Relaxed structures: SiC

Films of SiC with (10-10) faces were cut to different thicknesses. Hydrogen caps every broken bond. The in-plane lattice was held at the bulk's, and all atoms relaxed.

The (10-10) surface of SiC (P63mc), 5.3 Å film, hydrogen-capped, relaxed in r2SCAN (VASP):
12
Lattice="3.0745 0 0 0 5.047 0 0 0 19.326" pbc="T T F"
H 1.537 2.966 6.49
H 1.537 0.288 6.891
C 1.537 0.644 7.93
Si 1.537 2.521 7.911
C 0 3.162 8.775
Si 0 5.046 8.775
C 0 0.638 10.551
Si 0 2.523 10.551
C 1.537 3.168 11.396
Si 1.537 5.044 11.415
H 1.537 2.811 12.435
H 1.537 0.442 12.836

The (10-10) surface of SiC (P63mc), 13.3 Å film, hydrogen-capped, relaxed in r2SCAN (VASP):
24
Lattice="3.0745 0 0 0 5.047 0 0 0 27.3217" pbc="T T F"
H 1.537 2.961 6.494
H 1.537 0.283 6.893
C 1.537 0.639 7.932
Si 1.537 2.514 7.915
C 0 3.158 8.778
Si 0 5.042 8.779
C 0 0.633 10.553
Si 0 2.529 10.555
Si 1.537 0.008 11.442
C 1.537 3.158 11.441
C 1.537 0.634 13.218
Si 1.537 2.531 13.217
Si 0 0.007 14.105
C 0 3.158 14.104
C 0 0.634 15.881
Si 0 2.532 15.88
Si 1.537 0.006 16.766
C 1.537 3.156 16.768
C 1.537 0.634 18.544
Si 1.537 2.519 18.543
C 0 3.162 19.389
Si 0 5.038 19.406
H 0 2.806 20.428
H 0 0.437 20.828
